Trigonal TaVCN from first principles

This crystal was modelled from TaNbN2 (P-6m2; itself made from TaN by substitution) by replacing 50% of the N by C in an ordered pattern, then replacing Nb by V.

How was it computed?
The geometry is from PBEsol (VASP, 520 eV cutoff) under symmetry constraints. Values from the machine-learned potential PET-OMAD-S follow a separate relaxation.

Computing times, on virtual CPUs of a shared server
Method | k-points | One run
PBEsol (VASP) | 8×8×6 | 3.5 min on 1 CPU
r2SCAN (VASP) | 8×8×6 | 8.6 min on 1 CPU
PET-OMAD-S | n/a | under 1 s on 1 CPU
One run is the wall time to compute the 12-atom cell from scratch, at fixed geometry with those k-points, plus any analysis of its bands, orbitals and charges, which differs between methods.

The density of states is a broadened average over interpolated bands, and can be 20% or more from the value at the Fermi level itself. The formation energy's elemental references include diamond-cubic C.

Where are the atoms?
data_TaVCN
_symmetry_space_group_name_H-M 'P31m'
_symmetry_Int_Tables_number 157
_cell_length_a 4.999
_cell_length_b 4.999
_cell_length_c 5.488
_cell_angle_alpha 90
_cell_angle_beta 90
_cell_angle_gamma 120
loop_
_atom_site_label
_atom_site_fract_x
_atom_site_fract_y
_atom_site_fract_z
C1 0.3333 0.6667 0.7336
N1 0 0 0.7384
N2 0.3333 0.6667 0.2623
C2 0 0 0.2671
V1 0 0.3336 0.5009
Ta1 0 0.3333 0.0001

What does the calculation predict?
Property | PBEsol | PET-OMAD-S
Formation energy (eV/atom) | −0.750 | −0.799
Volume per atom (Å³) | 9.90 | 9.85
Bulk modulus (GPa) | n/a | 291
Density of states within 0.4 eV of E_F (states/eV per atom) | 0.61 | n/a

It has no band gap in PBEsol, and the states at the Fermi level are mainly V d and Ta d.

What is known of its stability?
At 0 K, PET-OMAD-S finds no imaginary vibration in a supercell of 48 atoms.